Relaxed structures: Cu2WS4

A uniaxial stress strained a sheet of Cu2WS4 in its plane, at right angles to a shortest lattice vector. Positive strain is tensile. The atoms and the rest of the lattice relaxed, so that the only stress is the imposed one.

A sheet of Cu2WS4, relaxed in PBEsol (GPAW):
7
Lattice="5.3777 0 0 0 5.3777 0 0 0 15.5957" pbc="T T F"
S 4.091 1.287 6.505
S 1.287 4.091 6.505
W 0 0 7.798
Cu 2.689 0 7.798
Cu 0 2.689 7.798
S 1.287 1.287 9.091
S 4.091 4.091 9.091

A sheet of Cu2WS4, relaxed in PW91+U (VASP):
7
Lattice="5.4931 0 0 0 5.4931 0 0 0 15.5957" pbc="T T F"
S 4.202 1.291 6.499
S 1.291 4.202 6.499
W 0 0 7.798
Cu 2.747 0 7.798
Cu 0 2.747 7.798
S 1.291 1.291 9.096
S 4.202 4.202 9.096

A sheet of Cu2WS4, relaxed in r2SCAN (GPAW):
7
Lattice="5.4304 0 0 0 5.4304 0 0 0 15.5957" pbc="T T F"
S 4.145 1.285 6.505
S 1.285 4.145 6.505
W 0 0 7.798
Cu 2.715 0 7.798
Cu 0 2.715 7.798
S 1.285 1.285 9.091
S 4.145 4.145 9.091

A sheet of Cu2WS4, +1% uniaxial strain in its plane, at right angles to a shortest lattice vector, relaxed in PBEsol (GPAW):
7
Lattice="5.4313 0 0 0 5.3724 0 0 0 15.5957" pbc="T T F"
S 4.136 1.284 6.51
S 1.295 4.088 6.51
W 0 0 7.798
Cu 2.716 0 7.798
Cu 0 2.686 7.798
S 1.295 1.284 9.086
S 4.136 4.088 9.086

A sheet of Cu2WS4, +1% uniaxial strain in its plane, at right angles to a shortest lattice vector, relaxed in PW91+U (VASP):
7
Lattice="5.5479 0 0 0 5.4891 0 0 0 15.5957" pbc="T T F"
S 4.249 1.289 6.504
S 1.299 4.2 6.504
W 0 0 7.798
Cu 2.774 0 7.798
Cu 0 2.745 7.798
S 1.299 1.289 9.091
S 4.249 4.2 9.091

A sheet of Cu2WS4, +2% uniaxial strain in its plane, at right angles to a shortest lattice vector, relaxed in PBEsol (GPAW):
7
Lattice="5.4851 0 0 0 5.3672 0 0 0 15.5957" pbc="T T F"
S 4.182 1.281 6.515
S 1.303 4.086 6.515
W 0 0 7.798
Cu 2.743 0 7.798
Cu 0 2.684 7.798
S 1.303 1.281 9.081
S 4.182 4.086 9.081

A sheet of Cu2WS4, +2% uniaxial strain in its plane, at right angles to a shortest lattice vector, relaxed in PW91+U (VASP):
7
Lattice="5.6029 0 0 0 5.484 0 0 0 15.5957" pbc="T T F"
S 4.297 1.287 6.509
S 1.306 4.197 6.509
W 0 0 7.798
Cu 2.801 0 7.798
Cu 0 2.742 7.798
S 1.306 1.287 9.087
S 4.297 4.197 9.087

A sheet of Cu2WS4, +4% uniaxial strain in its plane, at right angles to a shortest lattice vector, relaxed in PBEsol (GPAW):
7
Lattice="5.5927 0 0 0 5.3575 0 0 0 15.5957" pbc="T T F"
S 4.274 1.276 6.525
S 1.318 4.081 6.525
W 0 0 7.798
Cu 2.796 0 7.798
Cu 0 2.679 7.798
S 1.318 1.276 9.071
S 4.274 4.081 9.071

A sheet of Cu2WS4, +4% uniaxial strain in its plane, at right angles to a shortest lattice vector, relaxed in PW91+U (VASP):
7
Lattice="5.7127 0 0 0 5.4761 0 0 0 15.5957" pbc="T T F"
S 4.393 1.282 6.518
S 1.319 4.194 6.518
W 0 0 7.798
Cu 2.856 0 7.798
Cu 0 2.738 7.798
S 1.319 1.282 9.078
S 4.393 4.194 9.078

A sheet of Cu2WS4, +4% uniaxial strain in its plane, at right angles to a shortest lattice vector, relaxed in r2SCAN (GPAW):
7
Lattice="5.6476 0 0 0 5.4099 0 0 0 15.5957" pbc="T T F"
S 4.332 1.275 6.524
S 1.316 4.135 6.524
W 0 0 7.798
Cu 2.824 0 7.798
Cu 0 2.705 7.798
S 1.316 1.275 9.072
S 4.332 4.135 9.072

A sheet of Cu2WS4, +4% uniaxial strain in its plane, at right angles to a shortest lattice vector, other dimensions held, relaxed in PBEsol (GPAW):
7
Lattice="5.5927 0 0 0 5.3776 0 0 0 15.5957" pbc="T T F"
S 4.275 1.279 6.527
S 1.318 4.098 6.527
W 0 0 7.798
Cu 2.796 0 7.798
Cu 0 2.689 7.798
S 1.318 1.279 9.069
S 4.275 4.098 9.069

A sheet of Cu2WS4, +4% uniaxial strain in its plane, at right angles to a shortest lattice vector, other dimensions held, relaxed in PW91+U (VASP):
7
Lattice="5.7127 0 0 0 5.493 0 0 0 15.5957" pbc="T T F"
S 4.394 1.285 6.519
S 1.319 4.208 6.519
W 0 0 7.798
Cu 2.856 0 7.798
Cu 0 2.747 7.798
S 1.319 1.285 9.076
S 4.394 4.208 9.076
